Relaxed structures: Al2NP

In Al2NP, every Al atom was replaced by B, Ga or In. Each began in the structure of Al2NP, and the atoms and the lattice relaxed within its symmetry.

Ga2NP (P-6m2), unstable to distortion according to a learned potential, relaxed in rev-vdW-DF2 (Quantum ESPRESSO) (doubtful):
{"group": "P-6m2", "cell": {"a": 3.63, "c": 7.039}, "sites": [["Ga", "1e", "2/3", "1/3", 0], ["Ga", "1f", "2/3", "1/3", 0.5], ["N", "1b", 0, 0, 0.5], ["P", "1c", "1/3", "2/3", 0]]}
